Computed properties of ZnCd3Hg2S6 (P1)

ZnCd3Hg2S6 was modelled from Cd2HgS3 (Cmc21) by replacing 25% of the Cd by Zn in an ordered pattern.

The geometry is from HSE06 (our DFT code, 420 eV cutoff). Values from r2SCAN (our DFT code) follow a separate relaxation.

Computing times, on virtual CPUs of a shared AMD EPYC server
Method | k-points | One run
HSE06 (our DFT code) | 3×3×3 | 1.7 min on 2 CPUs
r2SCAN (our DFT code) | 4×4×4 | 2.3 min on 1 CPU
One run is the wall time to compute the 12-atom cell from scratch, at fixed geometry with those k-points, plus any analysis of its bands, orbitals and charges, which differs between methods. Semilocal runs correct the energies, forces and stresses of HSE06 (our DFT code) for a coarse k-mesh, and a single run's time leaves them out.

Spin-orbit coupling is left out of the properties listed below, though the crystal holds Hg. The formation energy's elemental references include the S8 molecule. The HSE06 k-mesh is coarse, which can put its gap about 0.05 eV off.

Triclinic, P1 (No. 1), with a = 6.717 Å, b = 7.126 Å, c = 7.128 Å, α = 60.0°, β = 90.0°, γ = 90.0°
S (0.385, 0.814, 0.168), (0.882, 0.168, 0.832), (0.851, 0.498, 0.167), (0.382, 0.502, 0.852), (0.880, 0.833, 0.502), (0.382, 0.186, 0.479)
Zn (0.499, 0.500, 0.166)
Cd (0.002, 0.500, 0.840), (0.500, 0.834, 0.500), (0.002, 0.173, 0.493)
Hg (0.003, 0.825, 0.167), (0.499, 0.168, 0.832)

Property | Method and value
Band gap (eV) | HSE06 gives 1.68, r2SCAN gives 1.09
Formation energy (eV/atom) | HSE06 gives −0.633, r2SCAN gives −0.649
Volume per atom (Å³) | HSE06 gives 24.62, r2SCAN gives 24.51
Bulk modulus (GPa) | HSE06 gives 61, r2SCAN gives 62

In HSE06 the gap is direct. Local-orbital LDA in the program CP2K disagrees on the band gap, giving 0.41 eV. vdW-DF3-opt1 typically makes a semiconductor's gap 1.2 eV too narrow. VdW-DF3-opt1 in the program Quantum ESPRESSO disagrees on the band gap, giving 0.51 eV.

At 0 K, PBEsol in our DFT code finds no imaginary vibration at the zone centre. Its HSE06 energy of mixing from Cd2HgS3 and Zn2HgS3 in the Cmc21 structure is +4 meV/atom.